Orthorhombic Ti2VMoN2 from first principles

The starting structure is that of Ti2N (I4_1/amd), with 1/4 of the Ti replaced by Mo and 1/4 of the Ti replaced by V in one ordered arrangement.

Method
r2SCAN: meta-GGA DFT (VASP), gave the structure
PBEsol: plane-wave DFT (VASP), relaxed for itself
PET-OMAD-S: machine-learned potential, relaxed for itself

Computing times, on virtual CPUs of a shared Intel Xeon server
Method | k-points | One run
r2SCAN (VASP) | 12×12×12 | not given
r2SCAN (GPAW) | 12×12×12 | 14 min on 8 CPUs
PBEsol (VASP) | 12×12×12 | not given
PET-OMAD-S | n/a | under 1 s on 1 CPU
One run is the wall time to compute the 6-atom cell from scratch, at fixed geometry with those k-points, plus any analysis of its bands, orbitals and charges, which differs between methods.

The density of states is a broadened average over interpolated bands, and can be 20% or more from the value at the Fermi level itself.

Structure
data_Ti2VMoN2
_symmetry_space_group_name_H-M 'Imm2'
_symmetry_Int_Tables_number 44
_cell_length_a 4.031
_cell_length_b 4.253
_cell_length_c 8.345
_cell_angle_alpha 90
_cell_angle_beta 90
_cell_angle_gamma 90
loop_
_atom_site_label
_atom_site_fract_x
_atom_site_fract_y
_atom_site_fract_z
N1 0 0.5 0.2516
N2 0 0 0.0022
Ti1 0 0 0.7606
Ti2 0 0 0.2489
V1 0 0.5 0.4842
Mo1 0 0.5 0.0026

Stability
At 0 K, PET-OMAD-S finds no imaginary vibration in a supercell of 48 atoms.

Properties
Method | Formation energy (eV/atom) | Volume per atom (Å³) | Bulk modulus (GPa) | Density of states at E_F (states/eV per atom)
r2SCAN | −1.056 | 11.92 | n/a | 0.65
PBEsol | −1.093 | 11.70 | n/a | 0.74
PET-OMAD-S | −1.111 | 11.64 | 198 | n/a

It has no band gap in r2SCAN, and the states at the Fermi level are mainly Ti d, V d and Mo d.